Relaxed structures: PtNiGeSi

In PtNiGeSi, every Ni atom was replaced by Co, Pd or Ir. Each began in the structure of PtNiGeSi, and the atoms and the lattice relaxed within its symmetry.

PtCoGeSi (Pmn21), relaxed in PBEsol (VASP):
{"group": "Pmn2_1", "cell": {"a": 3.467, "b": 5.354, "c": 5.952}, "sites": [["Co", "2a", 0, 0.751, 0.7999], ["Ge", "2a", 0, 0.9405, 0.4224], ["Pt", "2a", 0, 0.2729, 0.6926], ["Si", "2a", 0, 0.423, 0.0852]]}

PtIrGeSi (Pmn21), relaxed in PBEsol (VASP):
{"group": "Pmn2_1", "cell": {"a": 3.599, "b": 5.501, "c": 6.095}, "sites": [["Ge", "2a", 0, 0.9354, 0.4186], ["Ir", "2a", 0, 0.7424, 0.7999], ["Pt", "2a", 0, 0.2575, 0.6968], ["Si", "2a", 0, 0.431, 0.0848]]}

PtPdGeSi (Pmn21), held on the lattice of PtNiGeSi, relaxed in PBEsol (VASP):
{"group": "Pmn2_1", "cell": {"a": 3.494, "b": 5.515, "c": 5.849}, "sites": [["Ge", "2a", 0, 0.9268, 0.4184], ["Pd", "2a", 0, 0.7531, 0.8124], ["Pt", "2a", 0, 0.2711, 0.6865], ["Si", "2a", 0, 0.4282, 0.0827]]}
